Relaxed structures: RuNbO4

Films of RuNbO4 with (100) faces were cut to different thicknesses. Each has the bulk's composition, and bare surfaces. Indices refer to the conventional cell of the ordered crystal (Cmmm). On the tetragonal axes of the simpler crystal in which Nb and Ru aren't told apart, (100) is of the type {110}. The in-plane lattice was held at the bulk's, and all atoms relaxed.

The (100) surface of RuNbO4 (Cmmm), 6.5 Å film, relaxed in PBEsol (Quantum ESPRESSO):
12
Lattice="3.0929 0 0 0 6.5966 0 0 0 18.7463" pbc="T T F"
O 1.546 3.298 6.368
Ru 0 3.298 7.447
O 0 1.257 7.58
O 0 5.34 7.58
Nb 1.546 0 7.976
O 1.546 3.298 8.947
O 1.546 0 9.799
Nb 1.546 3.298 10.771
O 0 2.042 11.166
O 0 4.555 11.166
Ru 0 0 11.299
O 1.546 0 12.378

The (100) surface of RuNbO4 (Cmmm), 9.7 Å film, relaxed in PBEsol (Quantum ESPRESSO):
18
Lattice="3.0929 0 0 0 6.5966 0 0 0 21.988" pbc="T T F"
O 1.546 3.298 6.547
O 0 1.259 7.56
Ru 0 3.298 7.613
O 0 5.338 7.56
Nb 1.546 0 7.881
O 1.546 3.298 8.986
O 1.546 0 9.716
Ru 0 0 10.994
O 0 2.009 10.994
Nb 1.546 3.298 10.994
O 0 4.588 10.994
O 1.546 0 12.272
O 1.546 3.298 13.002
Nb 1.546 0 14.107
O 0 1.259 14.428
Ru 0 3.298 14.375
O 0 5.338 14.428
O 1.546 3.298 15.441

The (100) surface of RuNbO4 (Cmmm), 13.0 Å film, relaxed in PBEsol (Quantum ESPRESSO):
24
Lattice="3.0929 0 0 0 6.5966 0 0 0 25.2297" pbc="T T F"
O 1.546 3.298 6.463
O 0 1.252 7.539
Ru 0 3.298 7.523
O 0 5.344 7.539
Nb 1.546 0 7.903
O 1.546 3.298 8.906
O 1.546 0 9.721
O 0 1.998 10.946
Nb 1.546 3.298 10.872
O 0 4.598 10.946
Ru 0 0 11.111
O 1.546 0 12.321
O 1.546 3.298 12.909
Ru 0 3.298 14.119
O 0 1.3 14.283
O 0 5.297 14.283
Nb 1.546 0 14.358
O 1.546 3.298 15.509
O 1.546 0 16.324
Nb 1.546 3.298 17.326
Ru 0 0 17.706
O 0 2.046 17.691
O 0 4.551 17.691
O 1.546 0 18.767
